La2Pd2ZnHgGa4 (C222)

La2Pd2ZnHgGa4 was derived from LaPdZnGa2 (I-4m2) by replacing 50% of the Zn by Hg in an ordered pattern.

Method
The DFT code relaxed the cell in r2SCAN, with the DFT code's soft PAW datasets, plane waves to 500 eV, Gaussian smearing of 0.1 eV. A copy was also relaxed with the hybrid HSE06, PBEsol and the hybrid HISS+SOC.

Computing times, on virtual CPUs of a shared AMD EPYC server
Method | k-points | One run
r2SCAN | 7×7×6 | 2.9 min on 1 CPU
PBEsol | 7×7×6 | 2.2 min on 1 CPU
r2SCAN+SOC | 7×7×6 | 1.9 min on 4 CPUs
HISS+SOC | 7×7×6 | 15 min on 16 CPUs
HSE06 | 7×7×6 | 2.6 min on 12 CPUs
One run is the wall time to compute the 10-atom cell from scratch, at fixed geometry with those k-points, plus any analysis of its bands, orbitals and charges, which differs between methods.

HSE06 tends to make a metal's bands too wide and its moments too large, so a GGA is often nearer to measurement. HISS+SOC tends to make a metal's bands too wide and its moments too large, so a GGA is often nearer to measurement. HISS is a doubly range-separated hybrid on PBE, with exact exchange only at middle range. The density of states is a broadened average over interpolated bands, and can be 20% or more from the value at the Fermi level itself.

Structure
data_La2Pd2ZnHgGa4
_symmetry_space_group_name_H-M 'C222'
_symmetry_Int_Tables_number 21
_cell_length_a 6.283
_cell_length_b 10.336
_cell_length_c 6.24
_cell_angle_alpha 90
_cell_angle_beta 90
_cell_angle_gamma 90
loop_
_atom_site_label
_atom_site_fract_x
_atom_site_fract_y
_atom_site_fract_z
Hg1 0 0 0.5
Zn1 0 0.5 0
Ga1 0.2621 0.1292 0.2401
Pd1 0 0.5 0.5
Pd2 0 0 0
La1 0.25 0.25 0.7487

Properties
Formation energy (eV/atom): r2SCAN gives −0.679, HSE06 gives −0.734, PBEsol gives −0.645
Volume per atom (Å³): r2SCAN gives 20.26, HSE06 gives 20.44, PBEsol gives 19.71, HISS+SOC gives 20.26
Density of states within 0.4 eV of E_F (states/eV per atom): r2SCAN gives 0.56, HSE06 gives 0.48, PBEsol gives 0.60, HISS+SOC gives 0.45

It has no band gap in r2SCAN. It has none in HISS+SOC or HSE06 either.

Stability
At 0 K, r2SCAN finds a vibration that is very soft or unstable.